Relaxed structures: Ta2VO6

In Ta2VO6, one V atom in 4 was replaced by Cr, Fe or Rh. All runs used one cell of 36 atoms, in which the atoms and the lattice relaxed.

Ta2VO6 (P42/mnm), spin-polarized, not the ground state, relaxed in PBEsol (VASP):
{"group": "P4_2/mnm", "cell": {"a": 4.763, "c": 8.992}, "sites": [["O", "4f", 0.1938, 0.8062, 0.5], ["O", "8j", 0.203, 0.797, 0.17], ["Ta", "4e", 0, 0, 0.3299], ["V", "2a", 0, 0, 0]]}

Cr substituting for V in Ta2VO6 (P42/mnm), 1 in 4, spin-polarized, not the ground state, relaxed in PBEsol (VASP):
{"group": "C2/m", "cell": {"a": 19.156, "b": 6.73, "c": 6.718, "beta": 110.53}, "sites": [["Cr", "2a", 0, 0, 0], ["O", "4g", 0, 0.3002, 0], ["O", "4h", 0, 0.195, 0.5], ["O", "4i", 0.0837, 0, 0.2839], ["O", "4i", 0.0837, 0, 0.8834], ["O", "4i", 0.0844, 0.5, 0.3811], ["O", "4i", 0.0845, 0.5, 0.7878], ["O", "4i", 0.2499, 0, 0.4454], ["O", "4i", 0.25, 0, 0.0545], ["O", "8j", 0.1649, 0.2034, 0.6647], ["O", "8j", 0.1654, 0.297, 0.1654], ["Ta", "4i", 0.0837, 0.5, 0.0838], ["Ta", "4i", 0.0848, 0, 0.5849], ["Ta", "4i", 0.1648, 0.5, 0.6648], ["Ta", "4i", 0.1659, 0, 0.166], ["V", "2d", 0, 0.5, 0.5], ["V", "4i", 0.2499, 0.5, 0.25]]}

Fe substituting for V in Ta2VO6 (P42/mnm), 1 in 4, spin-polarized, not the ground state, relaxed in PBEsol (VASP):
{"group": "Immm", "cell": {"a": 6.741, "b": 6.751, "c": 17.964}, "sites": [["Fe", "2a", 0, 0, 0], ["O", "4e", 0.1912, 0.5, 0.5], ["O", "4f", 0.1939, 0.5, 0], ["O", "8l", 0, 0.1941, 0.2504], ["O", "8l", 0, 0.2031, 0.415], ["O", "8l", 0, 0.2076, 0.0877], ["O", "8m", 0.2023, 0.5, 0.3346], ["O", "8m", 0.2036, 0.5, 0.1654], ["Ta", "4i", 0, 0, 0.1626], ["Ta", "4i", 0, 0, 0.3338], ["Ta", "4j", 0, 0.5, 0.085], ["Ta", "4j", 0, 0.5, 0.4151], ["V", "2c", 0, 0, 0.5], ["V", "4j", 0, 0.5, 0.2493]]}

Rh substituting for V in Ta2VO6 (P42/mnm), 1 in 4, spin-polarized, not the ground state, relaxed in PBEsol (VASP):
{"group": "C2/m", "cell": {"a": 19.199, "b": 6.732, "c": 6.786, "beta": 110.56}, "sites": [["O", "4g", 0, 0.3054, 0], ["O", "4h", 0, 0.1938, 0.5], ["O", "4i", 0.0845, 0.5, 0.7877], ["O", "4i", 0.0849, 0.5, 0.382], ["O", "4i", 0.09, 0, 0.8812], ["O", "4i", 0.0919, 0, 0.3061], ["O", "4i", 0.2492, 0.5, 0.556], ["O", "4i", 0.2493, 0.5, 0.9417], ["O", "8j", 0.1655, 0.2979, 0.1651], ["O", "8j", 0.1661, 0.2041, 0.6682], ["Rh", "2a", 0, 0, 0], ["Ta", "4i", 0.0839, 0.5, 0.084], ["Ta", "4i", 0.0854, 0, 0.5872], ["Ta", "4i", 0.1639, 0, 0.165], ["Ta", "4i", 0.1651, 0.5, 0.6654], ["V", "2d", 0, 0.5, 0.5], ["V", "4i", 0.2499, 0, 0.7507]]}
